Relaxed structures: Sn2TiO4

In Sn2TiO4, one Sn atom in 8 was replaced by Mg, Ni or Se. All runs used one cell of 28 atoms, in which the atoms and the lattice relaxed.

Mg substituting for Sn in Sn2TiO4 (P42/mbc), 1 in 8, relaxed in HSE06:
28
Lattice="0 0 5.9476 8.4223 -0.054 0 -0.0529 8.5252 0" pbc="T T T"
O 3.324 0.887 0
Mg 1.59 1.735 0
Sn 5.381 2.825 0
O 7.501 3.243 0
O 0.827 5.192 0
Sn 2.975 5.619 0
Sn 7.193 7.126 0
O 5.052 7.501 0
O 5.553 1.362 1.485
O 1.238 2.788 1.534
Ti 8.379 4.18 1.483
O 7.056 5.672 1.48
O 2.801 7.068 1.488
Ti 4.153 8.484 1.493
O 3.199 0.771 2.974
Sn 7.029 1.237 2.974
Sn 2.725 2.979 2.974
O 7.321 3.43 2.974
O 0.981 5.045 2.974
Sn 5.586 5.495 2.974
Sn 1.329 7.209 2.974
O 5.169 7.667 2.974
O 1.238 2.788 4.414
O 5.553 1.362 4.463
Ti 8.379 4.18 4.465
O 7.056 5.672 4.467
O 2.801 7.068 4.46
Ti 4.153 8.484 4.454

Mg substituting for Sn in Sn2TiO4 (P42/mbc), 1 in 8, relaxed in PBEsol:
28
Lattice="0 0 5.9489 8.0758 -0.0569 0 -0.0524 8.7102 0" pbc="T T T"
O 3.149 0.89 0
Mg 1.415 1.757 0
Sn 5.061 2.833 0
O 7.158 3.327 0
O 0.836 5.289 0
Sn 2.965 5.785 0
Sn 6.98 7.258 0
O 4.864 7.667 0
O 5.353 1.38 1.485
O 1.198 2.85 1.541
Ti 8.034 4.276 1.487
O 6.758 5.8 1.48
O 2.666 7.223 1.496
Ti 3.973 8.668 1.498
O 2.999 0.76 2.974
Sn 6.84 1.339 2.974
Sn 2.709 2.975 2.974
O 6.944 3.548 2.974
O 1.008 5.119 2.974
Sn 5.267 5.687 2.974
Sn 1.172 7.298 2.974
O 5.021 7.869 2.974
O 1.198 2.85 4.407
O 5.353 1.38 4.464
Ti 8.034 4.276 4.462
O 6.758 5.8 4.469
O 2.666 7.223 4.453
Ti 3.973 8.668 4.451

Mg substituting for Sn in Sn2TiO4 (P42/mbc), 1 in 8, relaxed in r2SCAN:
28
Lattice="0 0 5.9561 8.4001 -0.0561 0 -0.0549 8.5322 0" pbc="T T T"
O 3.309 0.895 0
Mg 1.554 1.713 0
Sn 5.365 2.835 0
O 7.481 3.23 0
O 0.829 5.208 0
Sn 2.969 5.613 0
Sn 7.177 7.141 0
O 5.042 7.496 0
O 5.541 1.372 1.488
O 1.241 2.782 1.537
Ti 8.359 4.182 1.486
O 7.034 5.684 1.481
O 2.789 7.064 1.491
Ti 4.138 8.491 1.493
O 3.17 0.769 2.978
Sn 7.019 1.247 2.978
Sn 2.733 2.96 2.978
O 7.285 3.435 2.978
O 0.993 5.05 2.978
Sn 5.562 5.516 2.978
Sn 1.315 7.209 2.978
O 5.173 7.679 2.978
O 1.241 2.782 4.419
O 5.541 1.372 4.468
Ti 8.359 4.182 4.47
O 7.034 5.684 4.475
O 2.789 7.064 4.465
Ti 4.138 8.491 4.463

Ni substituting for Sn in Sn2TiO4 (P42/mbc), 1 in 8, spin-polarized, relaxed in HSE06:
28
Lattice="0 0 5.9355 8.4615 -0.0368 0 -0.0347 8.5016 0" pbc="T T T"
O 3.351 0.93 0
Ni 1.646 1.765 0
Sn 5.418 2.825 0
O 7.546 3.255 0
O 0.832 5.187 0
Sn 2.985 5.602 0
Sn 7.226 7.129 0
O 5.068 7.488 0
O 5.58 1.362 1.485
O 1.273 2.78 1.517
Ti 8.417 4.194 1.477
O 7.092 5.661 1.48
O 2.83 7.056 1.486
Ti 4.186 8.467 1.492
O 3.214 0.781 2.968
Sn 7.065 1.228 2.968
Sn 2.761 2.967 2.968
O 7.379 3.416 2.968
O 0.984 5.029 2.968
Sn 5.619 5.478 2.968
Sn 1.355 7.207 2.968
O 5.196 7.646 2.968
O 1.273 2.78 4.419
O 2.83 7.056 4.45
Ti 4.186 8.467 4.443
O 5.58 1.362 4.451
Ti 8.417 4.194 4.458
O 7.092 5.661 4.456

Ni substituting for Sn in Sn2TiO4 (P42/mbc), 1 in 8, spin-polarized, relaxed in PBEsol:
28
Lattice="0 0 5.9303 8.8021 -0.0335 0 -0.0347 7.9996 0" pbc="T T T"
O 3.579 0.978 0
Ni 1.874 1.703 0
Sn 5.721 2.791 0
O 7.869 3.003 0
O 0.823 4.944 0
Sn 2.992 5.126 0
Sn 7.416 6.847 0
O 5.227 6.96 0
O 5.796 1.32 1.487
O 1.289 2.539 1.513
Ti 8.743 3.941 1.467
O 7.389 5.36 1.489
O 2.97 6.587 1.484
Ti 4.359 7.963 1.482
O 3.375 0.782 2.965
Sn 7.279 1.007 2.965
Sn 2.769 2.926 2.965
O 7.706 3.157 2.965
O 0.993 4.763 2.965
Sn 5.921 5.019 2.965
Sn 1.497 6.925 2.965
O 5.378 7.143 2.965
O 5.796 1.32 4.444
O 1.289 2.539 4.417
O 7.389 5.36 4.442
O 2.97 6.587 4.447
Ti 4.359 7.963 4.448
Ti 8.743 3.941 4.463

Ni substituting for Sn in Sn2TiO4 (P42/mbc), 1 in 8, spin-polarized, relaxed in r2SCAN:
28
Lattice="0 0 5.9406 8.5418 -0.0342 0 -0.0328 8.3963 0" pbc="T T T"
O 3.388 0.949 0
Ni 1.663 1.719 0
Sn 5.498 2.832 0
O 7.63 3.188 0
O 0.834 5.147 0
Sn 2.984 5.492 0
Sn 7.281 7.082 0
O 5.115 7.378 0
O 5.627 1.367 1.488
O 1.288 2.722 1.515
Ti 8.499 4.143 1.478
O 7.163 5.608 1.481
O 2.863 6.95 1.487
Ti 4.227 8.364 1.489
O 3.236 0.78 2.97
Sn 7.115 1.191 2.97
Sn 2.779 2.941 2.97
O 7.451 3.364 2.97
O 0.999 4.973 2.97
Sn 5.689 5.396 2.97
Sn 1.389 7.143 2.97
O 5.252 7.548 2.97
O 1.288 2.722 4.426
O 5.627 1.367 4.452
Ti 8.499 4.143 4.463
O 7.163 5.608 4.459
O 2.863 6.95 4.454
Ti 4.227 8.364 4.452

Se substituting for Sn in Sn2TiO4 (P42/mbc), 1 in 8, relaxed in HSE06:
28
Lattice="0 0 5.8449 8.8734 -0.2122 0 -0.1992 8.4732 0" pbc="T T T"
O 3.875 0.803 0
Se 0.951 1.582 0
Sn 5.64 2.654 0
O 7.769 3.263 0
O 0.745 5.24 0
Sn 2.945 5.446 0
Sn 7.372 7.053 0
O 5.239 7.26 0
O 1.154 2.716 1.381
Ti 4.34 8.319 1.432
O 5.948 1.221 1.483
Ti 8.622 4.173 1.458
O 7.327 5.549 1.495
O 2.951 6.918 1.461
O 3.482 0.678 2.922
Sn 7.43 1.053 2.922
Sn 2.74 2.744 2.922
O 7.718 3.254 2.922
O 0.879 5.032 2.922
Sn 5.763 5.373 2.922
Sn 1.498 7.232 2.922
O 5.382 7.455 2.922
O 7.327 5.549 4.35
O 5.948 1.221 4.362
Ti 8.622 4.173 4.387
O 2.951 6.918 4.384
Ti 4.34 8.319 4.413
O 1.154 2.716 4.464

Se substituting for Sn in Sn2TiO4 (P42/mbc), 1 in 8, relaxed in PBEsol:
28
Lattice="0 0 5.8444 9.0009 -0.1632 0 -0.1632 8.1436 0" pbc="T T T"
O 3.95 0.92 0
Se 1.016 1.407 0
Sn 5.775 2.669 0
O 7.944 3.103 0
O 0.774 5.077 0
Sn 2.981 5.173 0
O 5.281 6.945 0
Sn 7.43 6.913 0
O 1.181 2.553 1.396
Ti 4.419 8.04 1.429
O 6.043 1.215 1.478
Ti 8.788 4.038 1.452
O 7.473 5.395 1.498
O 3.019 6.655 1.46
O 3.526 0.717 2.922
Sn 7.526 0.962 2.922
Sn 2.77 2.763 2.922
O 7.855 3.136 2.922
O 0.95 4.827 2.922
Sn 5.911 5.106 2.922
Sn 1.562 7.009 2.922
O 5.469 7.187 2.922
O 7.473 5.395 4.347
O 6.043 1.215 4.367
O 1.181 2.553 4.448
Ti 8.788 4.038 4.392
O 3.019 6.655 4.385
Ti 4.419 8.04 4.415

Se substituting for Sn in Sn2TiO4 (P42/mbc), 1 in 8, relaxed in r2SCAN:
28
Lattice="0 0 5.8559 8.9206 -0.1991 0 -0.1898 8.386 0" pbc="T T T"
O 3.903 0.854 0
Se 0.982 1.524 0
Sn 5.693 2.666 0
O 7.829 3.205 0
O 0.755 5.209 0
Sn 2.949 5.372 0
Sn 7.391 7.017 0
O 5.255 7.169 0
O 1.17 2.667 1.393
Ti 4.366 8.248 1.434
O 5.985 1.227 1.485
Ti 8.683 4.134 1.46
O 7.369 5.509 1.495
O 2.966 6.848 1.465
O 3.486 0.688 2.928
Sn 7.468 1.032 2.928
Sn 2.762 2.741 2.928
O 7.764 3.218 2.928
O 0.906 4.984 2.928
Sn 5.809 5.303 2.928
Sn 1.511 7.168 2.928
O 5.419 7.389 2.928
O 5.985 1.227 4.371
Ti 8.683 4.134 4.396
O 7.369 5.509 4.361
O 2.966 6.848 4.391
Ti 4.366 8.248 4.422
O 1.17 2.667 4.463
